Monoclinic Au2Cu5 from first principles

The starting structure is that of Cu (Fm-3m), with 2/7 of the Cu replaced by Au in one ordered arrangement.

Structure relaxed by PBEsol in the program VASP. Relaxed separately: the machine-learned potential PET-OMat-S.

Computing times, on virtual CPUs of a shared server
Method | k-points | One run
PBEsol (VASP) | 15×15×5 | 4 min on 6 CPUs
PET-OMat-S | n/a | under 1 s on 1 CPU
One run is the wall time to compute the 7-atom cell from scratch, at fixed geometry with those k-points, plus any analysis of its bands, orbitals and charges, which differs between methods.

The density of states is a broadened average over interpolated bands, and can be 20% or more from the value at the Fermi level itself.

Monoclinic, C2/m (No. 12), with a = 8.704 Å, b = 2.719 Å, c = 7.778 Å, β = 93.2°
Cu 4i (0.437, 0, 0.201), 4i (0.142, 0, 0.057), 2c (0, 0, 1/2)
Au 4i (0.284, 0, 0.660)

At 0 K, PET-OMat-S finds no imaginary vibration in a supercell of 56 atoms.

Property | PBEsol | PET-OMat-S
Formation energy (eV/atom) | −0.001 | −0.006
Volume per atom (Å³) | 13.13 | 13.71
Bulk modulus (GPa) | n/a | 135
Density of states at E_F (states/eV per atom) | 0.29 | n/a

It has no band gap in PBEsol. The force field EAM disagrees on the bulk modulus, giving 196 GPa.